Crystal record: Y3Fe3Ga4Al4 (Immm)

The starting structure is that of Lu3Cu3Ga8 (Immm), with Cu replaced by Fe, the Ga on one of its sites replaced by Al, and Lu replaced by Y.

Method
VASP relaxed the atoms and the lattice in PBE, with PBE PAW potentials (Al, Fe_pv, Ga_d, Y_sv), a 520 eV cutoff, Gaussian smearing of 0.1 eV and 6×3×2 k-points along the computed cell's own vectors. The spins are collinear and spin–orbit coupling is left out, so no moment has an orbital part. An atom's moment is the part within a sphere round it, so the atoms' moments needn't add up to the cell's. In a test, such moments on V to Ni lay typically 0.2 to 0.4 μB from measured ordered moments. In a test, a search of spin orders like the one below ended with antiparallel spins for three in four known antiferromagnets, and with parallel ones for seven in eight ferromagnets.

Computing times, on virtual CPUs of a shared Intel Xeon server
Method | k-points | Work | Runs | Total CPU time
PBE (VASP) | 6×3×2 | 1 cell of 28 atoms, relaxed | 10 | 15 h
A total includes any relaxation, mostly from another method's geometry, and further runs for band edges, spin states, other properties or references, whose cells and meshes can differ.

The PBE formation energy is against the pure elements, each relaxed by the same method, and has no fitted corrections. In a test on known compounds, such values lay typically 0.05 eV per atom from measured enthalpies, and over 0.18 in one case of ten. It doesn't show whether the crystal is stable against other compounds.

Results
Net spin moment of the 28-atom cell: PBE gives 0.00 μB
Formation energy: PBE gives −0.454 eV/atom
Volume: PBE gives 17.55 Å³ per atom

In PBE the state given has antiparallel spins that cancel, and no gap or one of under 0.1 eV. Its spins started with sizes of 3 μB on Fe. The cell was doubled to hold this order. The crystal was first relaxed from a start with parallel spins, and two other patterns of signs were then tried at that geometry. The lower lay 7 meV per atom of Fe below the first state, so it was relaxed in its turn and is the one given. The first had parallel spins, with a net moment of 10.96 μB for this cell. So small a difference leaves the true order open. The relaxation kept the symmetry of the atoms and their starting spins. Any distortions of under 0.02 Å were then averaged out.

Structure
The crystal is orthorhombic (Immm). Its 28-atom cell in fractional coordinates:
a, b, c = 4.23, 9.404, 12.352 Å; α, β, γ = 90°, 90°, 90°
Al 0.5 0.2087 0.6218
Al 0.5 0.7913 0.3782
Al 0.5 0.7913 0.6218
Al 0.5 0.2087 0.3782
Al 0 0.7087 0.1218
Al 0 0.2913 0.8782
Al 0 0.2913 0.1218
Al 0 0.7087 0.8782
Fe 0.5 0 0.5
Fe 0 0.8333 0.5
Fe 0 0.1667 0.5
Fe 0 0.5 0
Fe 0.5 0.3333 0
Fe 0.5 0.6667 0
Ga 0.5 0.1405 0.8483
Ga 0.5 0.8595 0.1517
Ga 0.5 0.8595 0.8483
Ga 0.5 0.1405 0.1517
Ga 0 0.6405 0.3483
Ga 0 0.3595 0.6517
Ga 0 0.3595 0.3483
Ga 0 0.6405 0.6517
Y 0 0 0
Y 0 0 0.2974
Y 0 0 0.7026
Y 0.5 0.5 0.5
Y 0.5 0.5 0.7974
Y 0.5 0.5 0.2026

Spin moments in μB, in the same order of atoms:
PBE: −0.02 −0.02 −0.02 −0.02 0.02 0.02 0.02 0.02 2.28 1.96 1.96 −2.28 −1.96 −1.96 0.00 0.00 0.00 0.00 0.00 0.00 0.00 0.00 0.03 −0.06 −0.06 −0.03 0.06 0.06